Relaxed structures: SnGeTe3

Sheets with different numbers of (0001) layers were taken from layered SnGeTe3, stacked as in the bulk. Indices refer to the conventional cell of the ordered crystal (P-31m). Each sheet stands free in vacuum, and its atoms and in-plane lattice relaxed.

SnGeTe3 (P-31m), relaxed in BEEF-vdW (VASP):
{"group": "P-31m", "cell": {"a": 7.33, "c": 7.358}, "sites": [["Ge", "2e", 0, 0, 0.169], ["Sn", "2c", "1/3", "2/3", 0], ["Te", "6k", 0, 0.3421, 0.2774]]}

A sheet of SnGeTe3 (P-31m), 1 layer, relaxed in r2SCAN+rVV10 (our DFT code):
10
Lattice="7.1196 0 0 -3.5598 6.1658 0 0 0 17.093" pbc="T T F"
Te 4.666 0 6.548
Te 1.227 2.125 6.548
Te -2.333 4.041 6.548
Ge 0 0 7.336
Sn 3.56 2.055 8.547
Sn 0 4.111 8.547
Ge 0 0 9.757
Te 2.454 0 10.545
Te -1.227 2.125 10.545
Te 2.333 4.041 10.545

A sheet of SnGeTe3 (P-31m), 1 layer, relaxed in rVV10 (our DFT code):
10
Lattice="7.2608 0 0 -3.6304 6.2881 0 0 0 17.093" pbc="T T F"
Te 4.751 0 6.501
Te 1.255 2.174 6.501
Te -2.375 4.114 6.501
Ge 0 0 7.3
Sn 3.63 2.096 8.547
Sn 0 4.192 8.547
Ge 0 0 9.793
Te 2.51 0 10.592
Te -1.255 2.174 10.592
Te 2.375 4.114 10.592

A sheet of SnGeTe3 (P-31m), 1 layer, relaxed in BEEF-vdW (VASP):
10
Lattice="7.3001 0 0 -3.6501 6.3221 0 0 0 17.093" pbc="T T F"
Te 4.799 0 6.511
Te 1.251 2.166 6.511
Te -2.399 4.156 6.511
Ge 0 0 7.306
Sn 3.65 2.107 8.547
Sn 0 4.215 8.547
Ge 0 0 9.787
Te 2.501 0 10.582
Te -1.251 2.166 10.582
Te 2.399 4.156 10.582

A sheet of SnGeTe3 (P-31m), 1 layer, relaxed in LDA (CP2K):
10
Lattice="7.0254 0 0 -3.5127 6.0842 0 0 0 17.093" pbc="T T F"
Te 4.58 0 6.563
Te 1.223 2.118 6.563
Te -2.29 3.966 6.563
Ge 0 0 7.35
Sn 3.513 2.028 8.547
Sn 0 4.056 8.547
Ge 0 0 9.743
Te 2.446 0 10.53
Te -1.223 2.118 10.53
Te 2.29 3.966 10.53

A sheet of SnGeTe3 (P-31m), 2 layers, relaxed in r2SCAN+rVV10 (our DFT code):
20
Lattice="7.141 0 0 -3.5705 6.1843 0 0 0 24.1614" pbc="T T F"
Te 4.69 0 6.479
Te 1.225 2.122 6.479
Te -2.345 4.062 6.479
Ge 0 0 7.278
Sn 3.571 2.061 8.463
Sn 0 4.123 8.463
Ge 0 0 9.702
Te 2.462 0 10.473
Te -1.231 2.133 10.473
Te 2.339 4.052 10.473
Te 4.679 0 13.689
Te 1.231 2.133 13.689
Te -2.339 4.052 13.689
Ge 0 0 14.459
Sn 3.571 2.061 15.698
Sn 0 4.123 15.698
Ge 0 0 16.883
Te 2.451 0 17.682
Te -1.225 2.122 17.682
Te 2.345 4.062 17.682

A sheet of SnGeTe3 (P-31m), 2 layers, relaxed in rVV10 (our DFT code):
20
Lattice="7.2892 0 0 -3.6446 6.3126 0 0 0 24.1614" pbc="T T F"
Te 4.779 0 6.454
Te 1.255 2.174 6.454
Te -2.389 4.138 6.454
Ge 0 0 7.258
Sn 3.645 2.104 8.493
Sn 0 4.208 8.493
Ge 0 0 9.752
Te 2.515 0 10.556
Te -1.257 2.178 10.556
Te 2.387 4.135 10.556
Te 4.774 0 13.606
Te 1.257 2.178 13.606
Te -2.387 4.135 13.606
Ge 0 0 14.409
Sn 3.645 2.104 15.668
Sn 0 4.208 15.668
Ge 0 0 16.904
Te 2.511 0 17.707
Te -1.255 2.174 17.707
Te 2.389 4.138 17.707

A sheet of SnGeTe3 (P-31m), 2 layers, relaxed in BEEF-vdW (VASP):
20
Lattice="7.3082 0 0 -3.6541 6.3291 0 0 0 24.1614" pbc="T T F"
Te 4.811 0 6.338
Te 1.248 2.162 6.338
Te -2.406 4.167 6.338
Ge 0 0 7.147
Sn 3.654 2.11 8.368
Sn 0 4.219 8.368
Ge 0 0 9.632
Te 2.507 0 10.419
Te -1.254 2.171 10.419
Te 2.4 4.158 10.419
Te 4.801 0 13.742
Te 1.254 2.171 13.742
Te -2.4 4.158 13.742
Ge 0 0 14.53
Sn 3.654 2.11 15.793
Sn 0 4.219 15.793
Ge 0 0 17.014
Te 2.497 0 17.823
Te -1.248 2.162 17.823
Te 2.406 4.167 17.823

A sheet of SnGeTe3 (P-31m), 2 layers, relaxed in LDA (CP2K):
20
Lattice="7.0536 0 0 -3.5268 6.1086 0 0 0 24.1614" pbc="T T F"
Te 4.608 0 6.602
Te 1.223 2.118 6.602
Te -2.304 3.991 6.602
Ge 0 0 7.395
Sn 3.527 2.036 8.577
Sn 0 4.072 8.577
Ge 0 0 9.79
Te 2.45 0 10.575
Te -1.225 2.122 10.575
Te 2.302 3.987 10.575
Te 4.604 0 13.586
Te 1.225 2.122 13.586
Te -2.302 3.987 13.586
Ge 0 0 14.371
Sn 3.527 2.036 15.584
Sn 0 4.072 15.584
Ge 0 0 16.767
Te 2.446 0 17.56
Te -1.223 2.118 17.56
Te 2.304 3.991 17.56

A sheet of SnGeTe3 (P-31m), 3 layers, relaxed in r2SCAN+rVV10 (our DFT code):
30
Lattice="7.1391 0 0 -3.5695 6.1826 0 0 0 31.2299" pbc="T T F"
Te 4.689 0 6.407
Te 1.225 2.122 6.407
Te -2.344 4.061 6.407
Ge 0 0 7.211
Sn 3.57 2.061 8.391
Sn 0 4.122 8.391
Ge 0 0 9.635
Te 2.463 0 10.404
Te -1.232 2.133 10.404
Te 2.338 4.049 10.404
Te 4.68 0 13.614
Te 1.229 2.129 13.614
Te -2.34 4.053 13.614
Ge 0 0 14.401
Sn 3.57 2.061 15.615
Sn 0 4.122 15.615
Ge 0 0 16.829
Te 2.459 0 17.616
Te -1.229 2.129 17.616
Te 2.34 4.053 17.616
Te 4.676 0 20.825
Te 1.232 2.133 20.825
Te -2.338 4.049 20.825
Ge 0 0 21.594
Sn 3.57 2.061 22.839
Sn 0 4.122 22.839
Ge 0 0 24.019
Te 2.45 0 24.823
Te -1.225 2.122 24.823
Te 2.344 4.061 24.823

A sheet of SnGeTe3 (P-31m), 3 layers, relaxed in rVV10 (our DFT code):
30
Lattice="7.3135 0 0 -3.6568 6.3337 0 0 0 31.2299" pbc="T T F"
Te 4.798 0 6.487
Te 1.258 2.179 6.487
Te -2.399 4.155 6.487
Ge 0 0 7.283
Sn 3.657 2.111 8.518
Sn 0 4.222 8.518
Ge 0 0 9.776
Te 2.518 0 10.577
Te -1.259 2.181 10.577
Te 2.398 4.153 10.577
Te 4.795 0 13.563
Te 1.259 2.181 13.563
Te -2.397 4.152 13.563
Ge 0 0 14.37
Sn 3.657 2.111 15.615
Sn 0 4.222 15.615
Ge 0 0 16.86
Te 2.519 0 17.667
Te -1.259 2.181 17.667
Te 2.397 4.152 17.667
Te 4.795 0 20.653
Te 1.259 2.181 20.653
Te -2.398 4.153 20.653
Ge 0 0 21.454
Sn 3.657 2.111 22.712
Sn 0 4.222 22.712
Ge 0 0 23.947
Te 2.516 0 24.743
Te -1.258 2.179 24.743
Te 2.399 4.155 24.743

A sheet of SnGeTe3 (P-31m), 3 layers, relaxed in BEEF-vdW (VASP):
30
Lattice="7.3104 0 0 -3.6552 6.331 0 0 0 31.2299" pbc="T T F"
Te 4.812 0 6.151
Te 1.249 2.164 6.151
Te -2.406 4.167 6.151
Ge 0 0 6.959
Sn 3.655 2.11 8.18
Sn 0 4.221 8.18
Ge 0 0 9.444
Te 2.508 0 10.232
Te -1.254 2.172 10.232
Te 2.401 4.159 10.232
Te 4.805 0 13.57
Te 1.253 2.169 13.57
Te -2.403 4.162 13.57
Ge 0 0 14.37
Sn 3.655 2.11 15.615
Sn 0 4.221 15.615
Ge 0 0 16.86
Te 2.505 0 17.66
Te -1.253 2.169 17.66
Te 2.403 4.162 17.66
Te 4.802 0 20.998
Te 1.254 2.172 20.998
Te -2.401 4.159 20.998
Ge 0 0 21.785
Sn 3.655 2.11 23.05
Sn 0 4.221 23.05
Ge 0 0 24.271
Te 2.498 0 25.079
Te -1.249 2.164 25.079
Te 2.406 4.167 25.079

A sheet of SnGeTe3 (P-31m), 3 layers, relaxed in LDA (CP2K):
30
Lattice="7.069 0 0 -3.5345 6.1219 0 0 0 31.2299" pbc="T T F"
Te 4.62 0 6.706
Te 1.225 2.121 6.706
Te -2.31 4.001 6.706
Ge 0 0 7.495
Sn 3.534 2.041 8.679
Sn 0 4.081 8.679
Ge 0 0 9.891
Te 2.452 0 10.676
Te -1.226 2.123 10.676
Te 2.309 3.999 10.676
Te 4.621 0 13.619
Te 1.224 2.12 13.619
Te -2.31 4.002 13.619
Ge 0 0 14.417
Sn 3.534 2.041 15.615
Sn 0 4.081 15.615
Ge 0 0 16.813
Te 2.448 0 17.61
Te -1.224 2.12 17.61
Te 2.31 4.002 17.61
Te 4.617 0 20.553
Te 1.226 2.123 20.553
Te -2.309 3.999 20.553
Ge 0 0 21.339
Sn 3.534 2.041 22.551
Sn 0 4.081 22.551
Ge 0 0 23.735
Te 2.449 0 24.523
Te -1.225 2.121 24.523
Te 2.31 4.001 24.523
